Relaxed structures: Sc2Si2O7

In Sc2Si2O7, one Sc atom in 6 was replaced by Zn or Ge. All runs used one cell of 33 atoms, in which the atoms and the lattice relaxed.

Zn substituting for Sc in Sc2Si2O7 (C2/m), 1 in 6, spin-polarized, relaxed in r2SCAN (VASP):
{"group": "C2", "cell": {"a": 12.599, "b": 8.532, "c": 7.094, "beta": 93.0}, "sites": [["O", "2b", 0, 0.8471, 0.5], ["O", "4c", 0.007, 0.4883, 0.7743], ["O", "4c", 0.0101, 0.1724, 0.772], ["O", "4c", 0.0594, 0.8363, 0.1638], ["O", "4c", 0.1076, 0.3325, 0.5011], ["O", "4c", 0.157, 0.6765, 0.8952], ["O", "4c", 0.1644, 0.9907, 0.8895], ["O", "4c", 0.1652, 0.3228, 0.1642], ["O", "4c", 0.1714, 0.679, 0.4409], ["O", "4c", 0.1774, 0.993, 0.4384], ["O", "4c", 0.2266, 0.3336, 0.8303], ["Sc", "2a", 0, 0.6452, 0], ["Sc", "4c", 0.1653, 0.5237, 0.6662], ["Sc", "4c", 0.167, 0.1418, 0.6693], ["Si", "4c", 0.0596, 0.3285, 0.282], ["Si", "4c", 0.1065, 0.8387, 0.3824], ["Si", "4c", 0.2277, 0.8326, 0.9499], ["Zn", "2a", 0, 0.027, 0]]}

Zn substituting for Sc in Sc2Si2O7 (C2/m), 1 in 6, spin-polarized, relaxed in PBEsol (VASP):
{"group": "C2", "cell": {"a": 12.578, "b": 8.52, "c": 7.078, "beta": 92.41}, "sites": [["O", "2b", 0, 0.8455, 0.5], ["O", "4c", 0.0076, 0.4902, 0.7743], ["O", "4c", 0.0105, 0.1715, 0.772], ["O", "4c", 0.0611, 0.8354, 0.1603], ["O", "4c", 0.1065, 0.3324, 0.504], ["O", "4c", 0.1568, 0.6748, 0.8946], ["O", "4c", 0.1632, 0.9922, 0.8898], ["O", "4c", 0.1657, 0.3244, 0.1654], ["O", "4c", 0.1725, 0.6773, 0.4405], ["O", "4c", 0.1779, 0.9939, 0.4382], ["O", "4c", 0.2264, 0.3336, 0.8281], ["Sc", "2a", 0, 0.6457, 0], ["Sc", "4c", 0.1652, 0.5242, 0.6662], ["Sc", "4c", 0.1672, 0.1415, 0.6691], ["Si", "4c", 0.0584, 0.3291, 0.2833], ["Si", "4c", 0.1073, 0.838, 0.3805], ["Si", "4c", 0.2262, 0.8328, 0.9517], ["Zn", "2a", 0, 0.0258, 0]]}

Ge substituting for Sc in Sc2Si2O7 (C2/m), 1 in 6, spin-polarized, relaxed in r2SCAN (VASP):
{"group": "C2", "cell": {"a": 12.506, "b": 8.499, "c": 7.164, "beta": 93.65}, "sites": [["Ge", "2a", 0, 0.0126, 0], ["O", "2b", 0, 0.8441, 0.5], ["O", "4c", 0.0069, 0.4882, 0.7729], ["O", "4c", 0.0081, 0.1713, 0.7577], ["O", "4c", 0.054, 0.8381, 0.1615], ["O", "4c", 0.1109, 0.3365, 0.5023], ["O", "4c", 0.1578, 0.9874, 0.8922], ["O", "4c", 0.1584, 0.6733, 0.8996], ["O", "4c", 0.1668, 0.3285, 0.1661], ["O", "4c", 0.1709, 0.6795, 0.4358], ["O", "4c", 0.1755, 0.9953, 0.4348], ["O", "4c", 0.2252, 0.3343, 0.8304], ["Sc", "2a", 0, 0.6376, 0], ["Sc", "4c", 0.1661, 0.1438, 0.6671], ["Sc", "4c", 0.1664, 0.5258, 0.6657], ["Si", "4c", 0.0621, 0.3303, 0.2862], ["Si", "4c", 0.1044, 0.8395, 0.3799], ["Si", "4c", 0.2283, 0.8312, 0.9526]]}

Ge substituting for Sc in Sc2Si2O7 (C2/m), 1 in 6, spin-polarized, relaxed in PBEsol (VASP):
{"group": "C2", "cell": {"a": 12.503, "b": 8.49, "c": 7.143, "beta": 93.15}, "sites": [["Ge", "2a", 0, 0.0166, 0], ["O", "2b", 0, 0.8425, 0.5], ["O", "4c", 0.0079, 0.49, 0.7726], ["O", "4c", 0.0085, 0.1707, 0.7622], ["O", "4c", 0.0558, 0.8356, 0.1598], ["O", "4c", 0.1095, 0.3351, 0.5048], ["O", "4c", 0.1578, 0.9903, 0.8929], ["O", "4c", 0.158, 0.6726, 0.8979], ["O", "4c", 0.1669, 0.3308, 0.166], ["O", "4c", 0.1724, 0.6771, 0.4373], ["O", "4c", 0.176, 0.9955, 0.4357], ["O", "4c", 0.2259, 0.3338, 0.8276], ["Sc", "2a", 0, 0.6388, 0], ["Sc", "4c", 0.1663, 0.5253, 0.666], ["Sc", "4c", 0.1665, 0.1432, 0.6668], ["Si", "4c", 0.0611, 0.3311, 0.2868], ["Si", "4c", 0.1056, 0.8379, 0.3792], ["Si", "4c", 0.2271, 0.8318, 0.9539]]}
